Triclinic C16H4I4N4 from first principles

C16H4I4N4 was modelled from C16H4Cl4N4 (P-1) by replacing Cl by I.

VASP relaxed the cell in HSE06+D3, with PBE PAW potentials (H, C, N, I_GW), a 520 eV cutoff, Gaussian smearing of 0.02 eV, 25% exact exchange screened at 0.2 1/Å, and energies, forces and stresses corrected to twice the k-points along each axis by r2SCAN's change. A copy was also relaxed with r2SCAN+D3(BJ) (our DFT code).

Computing times, on virtual CPUs of a shared AMD EPYC server
Method | k-points | One run
HSE06+D3 (VASP) | 3×3×2 | not given
r2SCAN+D3(BJ) (our DFT code) | 4×4×2 | 1.7 min on 1 CPU
r2SCAN+D3(BJ)-ATM (our DFT code) | 4×4×2 | 78 s on 1 CPU
MVS (VASP) | 4×4×2 | not given
CAM-B3LYP+SOC (our DFT code) | 2×2×1 | 4 min on 4 CPUs
One run is the wall time to compute the 28-atom cell from scratch, at fixed geometry with those k-points, plus any analysis of its bands, orbitals and charges, which differs between methods. Semilocal runs correct the energies, forces and stresses of HSE06+D3 (VASP) for a coarse k-mesh, and a single run's time leaves them out.

The cell's proportions changed by 24% as it relaxed. Spin-orbit coupling is left out of the properties listed below, though the crystal holds I. The formation energy's elemental references include diamond-cubic C and the I2 molecule. HSE06+D3 (VASP): In tests on layered crystals, this functional mostly had a layer's own lattice within 1%, but put the layers 2 to 3% too far apart. The HSE06+D3 k-mesh is coarse, which can put its gap about 0.05 eV off.

Method | Band gap (eV) | Formation energy (eV/atom) | Volume per atom (Å³) | Harmonic-mean hole mass (m_e)
HSE06+D3 | 2.03 | n/a | 15.88 | 1.07
r2SCAN+D3(BJ) | 1.44 | 0.178 | 15.10 | n/a

In HSE06+D3 the gap is indirect; the valence edge is mainly C p and I p. CAM-B3LYP typically makes a semiconductor's gap 2.5 eV too wide. The hybrid CAM-B3LYP+SOC in our DFT code disagrees on the band gap, giving 4.47 eV. The machine-learned potential PET-OMAD-S+D3(BJ) disagrees on the volume per atom, giving 13.88 Å³.

At 0 K, rVV10 in our DFT code finds no imaginary vibration at the zone centre. In r2SCAN+D3(BJ) it is unstable against its elements.

Triclinic, P-1 (No. 2), with a = 5.904 Å, b = 6.575 Å, c = 11.842 Å, α = 103.0°, β = 94.5°, γ = 94.0°
H 2i (0.094, 0.009, 0.8414), 2i (0.076, 0.510, 0.4153)
C 2i (0.563, 0.025, 0.4245), 2i (0.174, 0.105, 0.6875), 2i (0.055, 0.115, 0.7861), 2i (0.106, 0.744, 0.1875), 2i (0.152, 0.606, 0.2605), 2i (0.040, 0.615, 0.3591), 2i (0.124, 0.243, 0.6124), 2i (0.385, 0.112, 0.4997)
N 2i (0.663, 0.035, 0.3324), 2i (0.233, 0.245, 0.5137)
I 2i (0.277, 0.740, 0.0407), 2i (0.382, 0.379, 0.2298)